Relaxed structures: Ba2Y2O5

Films of Ba2Y2O5 with (010) faces were cut to different thicknesses. Each has the bulk's composition, and bare surfaces. Indices refer to the conventional cell of the ordered crystal (C2/m). The in-plane lattice was held at the bulk's, and all atoms relaxed.

Ba2Y2O5 (C2/m), relaxed in HSE06:
{"group": "C2/m", "cell": {"a": 12.328, "b": 4.278, "c": 7.089, "beta": 123.8}, "sites": [["Ba", "4i", 0.1298, 0.5, 0.9806], ["O", "2a", 0, 0, 0], ["O", "4i", 0.1135, 0, 0.7266], ["O", "4i", 0.1557, 0.5, 0.3808], ["Y", "4i", 0.1122, 0, 0.4136]]}

Ba2Y2O5 (C2/m), relaxed in r2SCAN+SOC:
{"group": "C2/m", "cell": {"a": 12.347, "b": 4.299, "c": 7.082, "beta": 123.71}, "sites": [["Ba", "4i", 0.1298, 0.5, 0.9786], ["O", "2a", 0, 0, 0], ["O", "4i", 0.1133, 0, 0.7266], ["O", "4i", 0.1558, 0.5, 0.3812], ["Y", "4i", 0.1125, 0, 0.4132]]}

The (010) surface of Ba2Y2O5 (C2/m), 4.3 Å film, relaxed in HSE06:
18
Lattice="10.247 0.0136 0 -0.1688 7.0862 0 0 0 15.1256" pbc="T T F"
Ba 2.194 0.954 5.897
Ba 7.884 6.146 5.897
O 7.505 1.506 6.164
O 2.574 5.594 6.164
O 0 0 6.757
Y 9.23 2.085 7.372
O 1.134 2.782 7.367
O 8.944 4.318 7.367
Y 0.848 5.015 7.372
O 3.905 0.768 7.759
Y 6.056 1.479 7.754
Y 4.022 5.621 7.754
O 6.173 6.332 7.759
O 5.039 3.55 8.369
O 7.782 2.057 8.962
O 2.297 5.042 8.962
Ba 2.845 2.596 9.229
Ba 7.233 4.504 9.229

The (010) surface of Ba2Y2O5 (C2/m), 4.3 Å film, relaxed in PBEsol:
18
Lattice="10.1968 0 0 -0.1773 7.0367 0 0 0 15.1256" pbc="T T F"
Ba 2.173 0.95 5.902
Ba 7.847 6.087 5.902
O 7.482 1.485 6.164
O 2.537 5.552 6.164
O 0 0 6.779
Y 9.185 2.053 7.391
O 1.137 2.76 7.384
O 8.882 4.277 7.384
Y 0.835 4.984 7.391
O 3.873 0.758 7.742
Y 6.022 1.466 7.734
Y 3.998 5.571 7.734
O 6.147 6.278 7.742
O 5.01 3.518 8.347
O 7.724 2.033 8.962
O 2.295 5.003 8.962
Ba 2.837 2.568 9.223
Ba 7.183 4.469 9.223

The (010) surface of Ba2Y2O5 (C2/m), 4.3 Å film, relaxed in r2SCAN:
18
Lattice="10.2726 0.015 0 -0.1683 7.0809 0 0 0 15.1256" pbc="T T F"
Ba 2.206 0.966 5.881
Ba 7.898 6.13 5.881
O 7.524 1.516 6.155
O 2.58 5.58 6.155
O 0 0 6.757
Y 9.255 2.077 7.377
O 1.141 2.78 7.374
O 8.964 4.316 7.374
Y 0.849 5.019 7.377
Y 6.069 1.486 7.749
Y 4.035 5.61 7.749
O 3.911 0.768 7.752
O 6.193 6.327 7.752
O 5.052 3.548 8.369
O 7.8 2.047 8.97
O 2.304 5.049 8.97
Ba 2.846 2.582 9.244
Ba 7.258 4.514 9.244

The (010) surface of Ba2Y2O5 (C2/m), 6.4 Å film, relaxed in HSE06:
27
Lattice="10.247 0.0136 0 -0.1688 7.0862 0 0 0 17.2513" pbc="T T F"
Ba 1.459 1.004 6.483
Ba 8.619 6.095 6.483
O 3.929 0.733 6.587
Y 6.117 1.482 6.587
O 8.447 1.464 6.552
O 5.039 3.55 6.604
O 1.631 5.636 6.552
Y 3.961 5.618 6.587
O 6.149 6.366 6.587
O 0 0 8.626
O 6.548 1.935 8.626
Y 9.048 2.091 8.626
Ba 3.688 2.535 8.626
O 1.083 2.715 8.626
O 8.995 4.385 8.626
Ba 6.39 4.565 8.626
Y 1.03 5.009 8.626
O 3.53 5.165 8.626
O 5.039 3.55 10.648
O 3.929 0.733 10.664
Y 6.117 1.482 10.664
O 8.447 1.464 10.699
O 1.631 5.636 10.699
Y 3.961 5.618 10.664
O 6.149 6.366 10.664
Ba 1.459 1.004 10.768
Ba 8.619 6.095 10.768

The (010) surface of Ba2Y2O5 (C2/m), 6.4 Å film, relaxed in PBEsol:
27
Lattice="10.1968 0 0 -0.1773 7.0367 0 0 0 17.2513" pbc="T T F"
Ba 1.442 1.005 6.502
Ba 8.577 6.032 6.502
O 3.909 0.73 6.608
O 8.409 1.436 6.558
Y 6.096 1.466 6.593
O 5.01 3.518 6.625
O 1.611 5.601 6.558
Y 3.924 5.571 6.593
O 6.111 6.307 6.608
O 0 0 8.626
O 6.53 1.917 8.626
Y 8.993 2.066 8.626
Ba 3.668 2.5 8.626
O 1.071 2.688 8.626
O 8.949 4.349 8.626
Ba 6.351 4.537 8.626
Y 1.027 4.971 8.626
O 3.49 5.12 8.626
O 3.909 0.73 10.644
O 5.01 3.518 10.626
O 6.111 6.307 10.644
Ba 1.442 1.005 10.749
O 8.409 1.436 10.694
Y 6.096 1.466 10.659
O 1.611 5.601 10.694
Y 3.924 5.571 10.659
Ba 8.577 6.032 10.749

The (010) surface of Ba2Y2O5 (C2/m), 6.4 Å film, relaxed in r2SCAN:
27
Lattice="10.2726 0.015 0 -0.1683 7.0809 0 0 0 17.2513" pbc="T T F"
Ba 1.448 1.027 6.47
O 8.478 1.466 6.538
O 1.626 5.63 6.538
Ba 8.656 6.069 6.47
O 3.938 0.737 6.583
Y 6.143 1.483 6.576
O 5.052 3.548 6.599
Y 3.962 5.613 6.576
O 6.166 6.358 6.583
O 0 0 8.626
O 6.578 1.928 8.626
Y 9.064 2.087 8.626
Ba 3.699 2.516 8.626
O 1.083 2.712 8.626
O 9.021 4.384 8.626
Ba 6.405 4.58 8.626
Y 1.041 5.009 8.626
O 3.527 5.168 8.626
O 3.938 0.737 10.668
Y 6.143 1.483 10.675
O 8.478 1.466 10.713
O 5.052 3.548 10.652
O 1.626 5.63 10.713
Y 3.962 5.613 10.675
O 6.166 6.358 10.668
Ba 1.448 1.027 10.781
Ba 8.656 6.069 10.781

The (010) surface of Ba2Y2O5 (C2/m), 8.5 Å film, relaxed in HSE06:
36
Lattice="10.247 0.0136 0 -0.1688 7.0862 0 0 0 19.3769" pbc="T T F"
Ba 1.528 0.995 6.348
Ba 8.55 6.105 6.348
O 8.305 1.508 6.448
O 1.773 5.592 6.448
O 3.923 0.747 6.8
Y 6.085 1.493 6.76
O 5.039 3.55 6.814
Y 3.993 5.607 6.76
O 6.155 6.353 6.8
O 0 0 8.304
O 1.099 2.727 8.341
O 8.979 4.373 8.341
Y 9.075 2.134 8.41
Y 1.004 4.966 8.41
O 6.565 1.946 8.8
Ba 3.699 2.543 8.799
Ba 6.38 4.557 8.799
O 3.514 5.154 8.8
Ba 1.341 1.007 10.578
O 8.721 1.617 10.577
O 1.357 5.483 10.577
Ba 8.738 6.093 10.578
O 3.94 0.823 11.035
Y 6.212 1.429 10.967
Y 3.867 5.67 10.967
O 6.138 6.276 11.035
O 5.039 3.55 11.073
O 0 0 12.563
Y 9.201 2.071 12.617
O 1.116 2.803 12.577
O 8.962 4.296 12.577
Y 0.877 5.029 12.617
O 6.981 2.055 12.929
O 3.097 5.045 12.929
Ba 3.511 2.555 13.028
Ba 6.567 4.545 13.028

The (010) surface of Ba2Y2O5 (C2/m), 8.5 Å film, relaxed in PBEsol:
36
Lattice="10.1968 0 0 -0.1773 7.0367 0 0 0 19.3769" pbc="T T F"
Ba 1.507 0.993 6.372
Ba 8.513 6.043 6.372
O 8.275 1.478 6.458
O 1.745 5.559 6.458
O 3.899 0.742 6.832
Y 6.062 1.477 6.768
O 5.01 3.518 6.835
Y 3.958 5.56 6.768
O 6.12 6.295 6.832
O 0 0 8.32
O 1.09 2.701 8.349
O 8.93 4.336 8.349
Y 9.017 2.105 8.42
Y 1.003 4.931 8.42
O 6.551 1.934 8.796
Ba 3.679 2.51 8.808
Ba 6.341 4.527 8.808
O 3.468 5.103 8.796
Ba 1.331 1.008 10.569
O 8.655 1.585 10.581
O 1.364 5.452 10.581
Ba 8.688 6.028 10.569
O 3.92 0.818 11.028
Y 6.19 1.413 10.957
Y 3.83 5.624 10.957
O 6.099 6.219 11.028
O 5.01 3.518 11.057
O 0 0 12.542
O 1.11 2.777 12.545
O 8.909 4.26 12.545
Y 9.145 2.042 12.609
Y 0.875 4.995 12.609
O 6.932 2.041 12.919
O 3.088 4.996 12.919
Ba 3.503 2.525 13.005
Ba 6.516 4.512 13.005

The (010) surface of Ba2Y2O5 (C2/m), 8.5 Å film, relaxed in r2SCAN:
36
Lattice="10.2726 0.015 0 -0.1683 7.0809 0 0 0 19.3769" pbc="T T F"
Ba 1.516 1.017 6.333
Ba 8.588 6.079 6.333
O 8.343 1.509 6.43
O 1.762 5.587 6.43
Y 6.11 1.494 6.735
Y 3.994 5.602 6.735
O 3.932 0.75 6.786
O 5.052 3.548 6.795
O 6.172 6.346 6.786
O 0 0 8.315
O 1.101 2.724 8.343
O 9.003 4.371 8.343
Y 9.086 2.129 8.412
Y 1.018 4.967 8.412
O 6.597 1.941 8.783
Ba 3.712 2.524 8.793
Ba 6.392 4.572 8.793
O 3.507 5.155 8.783
Ba 1.34 1.024 10.584
O 8.727 1.622 10.594
O 1.377 5.474 10.594
Ba 8.765 6.072 10.584
O 3.951 0.823 11.034
Y 6.239 1.434 10.965
Y 3.866 5.662 10.965
O 6.153 6.272 11.034
O 5.052 3.548 11.062
O 0 0 12.582
Y 9.214 2.069 12.642
O 1.12 2.798 12.591
O 8.984 4.298 12.591
Y 0.89 5.027 12.642
O 6.982 2.054 12.947
O 3.122 5.042 12.947
Ba 3.536 2.531 13.044
Ba 6.568 4.565 13.044

The (010) surface of Ba2Y2O5 (C2/m), 8.5 Å film, relaxed in r2SCAN+SOC:
36
Lattice="10.273 0.0149 0 -0.1683 7.0806 0 0 0 19.3769" pbc="T T F"
Ba 1.516 1.017 6.334
Ba 8.588 6.079 6.334
O 8.343 1.509 6.431
O 1.762 5.587 6.431
Y 6.111 1.494 6.736
Y 3.994 5.602 6.736
O 3.932 0.75 6.787
O 5.052 3.548 6.796
O 6.173 6.345 6.787
O 0 0 8.315
O 1.101 2.724 8.343
O 9.003 4.371 8.343
Y 9.086 2.129 8.412
Y 1.018 4.967 8.412
O 6.598 1.941 8.783
Ba 3.713 2.524 8.793
Ba 6.392 4.571 8.793
O 3.507 5.155 8.783
Ba 1.34 1.024 10.584
O 8.728 1.622 10.594
O 1.377 5.474 10.594
Ba 8.765 6.072 10.584
O 3.951 0.824 11.034
Y 6.239 1.434 10.965
Y 3.866 5.662 10.965
O 6.154 6.272 11.034
O 5.052 3.548 11.062
O 0 0 12.581
Y 9.215 2.069 12.641
O 1.12 2.798 12.59
O 8.984 4.298 12.59
Y 0.89 5.026 12.641
O 6.982 2.054 12.946
O 3.122 5.042 12.946
Ba 3.536 2.531 13.043
Ba 6.569 4.565 13.043
